Relaxed structures: ZnSe

Films of ZnSe with (110) faces were cut to different thicknesses. Each has the bulk's composition, and bare surfaces. The in-plane lattice was held at the bulk's, and all atoms relaxed.

The (110) surface of ZnSe (F-43m), 4.0 Å film, relaxed in PBEsol (VASP):
4
Lattice="5.6381 0 0 0 3.9867 0 0 0 14.9934" pbc="T T F"
Se 4.017 0 6.305
Zn 3.03 1.993 7.194
Zn 0.211 0 7.799
Se 1.198 1.993 8.689

The (110) surface of ZnSe (F-43m), 8.0 Å film, relaxed in PBEsol (VASP):
8
Lattice="5.6381 0 0 0 3.9867 0 0 0 18.9801" pbc="T T F"
Se 4.208 0 6.309
Zn 3.107 1.993 7.015
Zn 5.496 0 8.355
Se 1.284 1.993 8.56
Se 4.103 0 10.42
Zn 2.677 1.993 10.625
Zn 0.288 0 11.965
Se 1.389 1.993 12.671

The (110) surface of ZnSe (F-43m), 12.0 Å film, relaxed in PBEsol (VASP):
12
Lattice="5.6381 0 0 0 3.9867 0 0 0 22.9668" pbc="T T F"
Se 4.255 0 6.318
Zn 3.148 1.993 7.004
Zn 5.534 0 8.376
Se 1.313 1.993 8.535
Se 4.157 0 10.439
Zn 2.735 1.993 10.541
Zn 5.554 0 12.425
Se 1.338 1.993 12.528
Se 4.132 0 14.432
Zn 2.715 1.993 14.591
Zn 0.329 0 15.963
Se 1.436 1.993 16.649

The (110) surface of ZnSe (F-43m), 15.9 Å film, relaxed in PBEsol (VASP):
16
Lattice="5.6381 0 0 0 3.9867 0 0 0 26.9535" pbc="T T F"
Se 4.28 0 6.318
Zn 3.167 1.993 6.992
Zn 5.549 0 8.383
Se 1.333 1.993 8.524
Se 4.18 0 10.449
Zn 2.759 1.993 10.524
Zn 5.574 0 12.451
Se 1.347 1.993 12.502
Se 4.166 0 14.451
Zn 2.755 1.993 14.502
Zn 5.578 0 16.429
Se 1.361 1.993 16.504
Se 4.152 0 18.429
Zn 2.73 1.993 18.57
Zn 0.348 0 19.962
Se 1.461 1.993 20.635
